Relaxed structures: Mo2C

Biaxial strain was applied to Mo2C in the (001) plane. Positive strain is tensile. The atoms and the rest of the lattice relaxed, so that the only stress is the imposed one.

Mo2C (Pbcn), +1% biaxial strain in the (001) plane, relaxed in PBE (Quantum ESPRESSO):
{"group": "Pbcn", "cell": {"a": 4.786, "b": 6.122, "c": 5.176}, "sites": [["C", "4c", 0, 0.3767, 0.75], ["Mo", "8d", 0.2481, 0.1237, 0.5808]]}

Mo2C (Pbcn), +1% biaxial strain in the (001) plane, relaxed in PBEsol (SIESTA):
{"group": "Pbcn", "cell": {"a": 4.755, "b": 6.082, "c": 5.146}, "sites": [["C", "4c", 0, 0.3766, 0.75], ["Mo", "8d", 0.246, 0.1225, 0.5807]]}

Mo2C (Pbcn), +2% biaxial strain in the (001) plane, relaxed in PBE (Quantum ESPRESSO):
{"group": "Pbcn", "cell": {"a": 4.834, "b": 6.183, "c": 5.136}, "sites": [["C", "4c", 0, 0.376, 0.75], ["Mo", "8d", 0.2492, 0.1241, 0.582]]}

Mo2C (Pbcn), +2% biaxial strain in the (001) plane, relaxed in PBEsol (SIESTA):
{"group": "Pbcn", "cell": {"a": 4.802, "b": 6.142, "c": 5.105}, "sites": [["C", "4c", 0, 0.3759, 0.75], ["Mo", "8d", 0.2469, 0.1228, 0.582]]}

Mo2C (Pbcn), +3% biaxial strain in the (001) plane, relaxed in PBE (Quantum ESPRESSO):
{"group": "Pbcn", "cell": {"a": 4.881, "b": 6.243, "c": 5.098}, "sites": [["C", "4c", 0, 0.3754, 0.75], ["Mo", "8d", 0.2497, 0.3755, 0.0831]]}

Mo2C (Pbcn), +3% biaxial strain in the (001) plane, relaxed in PBEsol (GPAW):
{"group": "Pbcn", "cell": {"a": 4.848, "b": 6.184, "c": 5.052}, "sites": [["C", "4c", 0, 0.3753, 0.75], ["Mo", "8d", 0.249, 0.1239, 0.5835]]}

Mo2C (Pbcn), +3% biaxial strain in the (001) plane, other dimensions held, relaxed in PBE (Quantum ESPRESSO):
{"group": "Pbcn", "cell": {"a": 4.881, "b": 6.243, "c": 5.218}, "sites": [["C", "4c", 0, 0.3758, 0.75], ["Mo", "8d", 0.2477, 0.3748, 0.0814]]}

Mo2C (Pbcn), +3% biaxial strain in the (001) plane, other dimensions held, relaxed in PBEsol (SIESTA):
{"group": "Pbcn", "cell": {"a": 4.849, "b": 6.202, "c": 5.188}, "sites": [["C", "4c", 0, 0.3756, 0.75], ["Mo", "8d", 0.2497, 0.1238, 0.5815]]}
